Magnetic moments of Gd6Ag23Ge (Fm-3m)

The starting structure is that of Er6Zn23Ge (Fm-3m), with Er replaced by Gd, and Zn replaced by Ag.

VASP relaxed the atoms and the lattice in PBE+U, with PBE PAW potentials (Ge_d, Ag, Gd), a 520 eV cutoff, Gaussian smearing of 0.1 eV, U = 6 eV on Gd f and 4×4×4 k-points along the computed cell's own vectors. The spins are collinear and spin–orbit coupling is left out, so no moment has an orbital part. An atom's moment is the part within a sphere round it, so the atoms' moments needn't add up to the cell's. In a test, a search of spin orders like the one below ended with antiparallel spins for three in four known antiferromagnets, and with parallel ones for seven in eight ferromagnets.

Computing times, on virtual CPUs of a shared server
Method | k-points | Work | Runs | Total CPU time
PBE+U (VASP) | 4×4×4 | 1 cell of 30 atoms, relaxed | 4 | 29 h
A total includes any relaxation, mostly from another method's geometry, and further runs for band edges, spin states, other properties or references, whose cells and meshes can differ.

The PBE+U formation energy is against the pure elements, each relaxed by the same method, and has no fitted corrections. In a test on known compounds, such values lay typically 0.05 eV per atom from measured enthalpies, and over 0.18 in one case of ten. It doesn't show whether the crystal is stable against other compounds.

The crystal is cubic (Fm-3m). Its 30-atom cell in JSON:
{"lattice_angstrom": [[0.0, 6.7797, 6.7797], [6.7797, 0.0, 6.7797], [6.7797, 6.7797, 0.0]], "species": ["Ge", "Ag", "Ag", "Ag", "Ag", "Ag", "Ag", "Ag", "Ag", "Ag", "Ag", "Ag", "Ag", "Ag", "Ag", "Ag", "Ag", "Ag", "Ag", "Ag", "Ag", "Ag", "Ag", "Ag", "Gd", "Gd", "Gd", "Gd", "Gd", "Gd"], "fractional": [[0.5, 0.5, 0.5], [0.8787, 0.8787, 0.3639], [0.8787, 0.3639, 0.8787], [0.3639, 0.8787, 0.8787], [0.8787, 0.8787, 0.8787], [0.1213, 0.1213, 0.6361], [0.1213, 0.6361, 0.1213], [0.6361, 0.1213, 0.1213], [0.1213, 0.1213, 0.1213], [0.0, 0.0, 0.5], [0.5, 0.0, 0.5], [0.0, 0.5, 0.5], [0.5, 0.5, 0.0], [0.0, 0.5, 0.0], [0.5, 0.0, 0.0], [0.0, 0.0, 0.0], [0.6691, 0.6691, 0.9928], [0.6691, 0.9928, 0.6691], [0.9928, 0.6691, 0.6691], [0.6691, 0.6691, 0.6691], [0.3309, 0.3309, 0.0072], [0.3309, 0.0072, 0.3309], [0.0072, 0.3309, 0.3309], [0.3309, 0.3309, 0.3309], [0.7145, 0.7145, 0.2855], [0.2855, 0.7145, 0.2855], [0.7145, 0.2855, 0.2855], [0.2855, 0.2855, 0.7145], [0.7145, 0.2855, 0.7145], [0.2855, 0.7145, 0.7145]]}

Spin moments in μB, in the same order of atoms:
PBE+U: −0.03 0.02 0.02 0.02 0.02 0.02 0.02 0.02 0.02 0.02 0.02 0.02 0.02 0.02 0.02 0.01 0.02 0.02 0.02 0.02 0.02 0.02 0.02 0.02 6.97 6.97 6.97 6.97 6.97 6.97

Property | Method and value
Net spin moment of the 30-atom cell | PBE+U gives 45.01 μB
Formation energy | PBE+U gives −0.211 eV/atom
Volume | PBE+U gives 20.77 Å³ per atom

In PBE+U the state given has parallel spins, and no gap or one of under 0.1 eV. Its spins started with sizes of 7 μB on Gd. The crystal was first relaxed from a start with parallel spins, and two other patterns of signs were then tried at that geometry. The first state is the one given. The nearest other had antiparallel spins that don't cancel, with a net moment of 30.08 μB for this cell, and lay 6 meV per atom of Gd above it. So small a difference leaves the true order open. The relaxation kept the symmetry of the atoms and their starting spins. Any distortions of under 0.02 Å were then averaged out.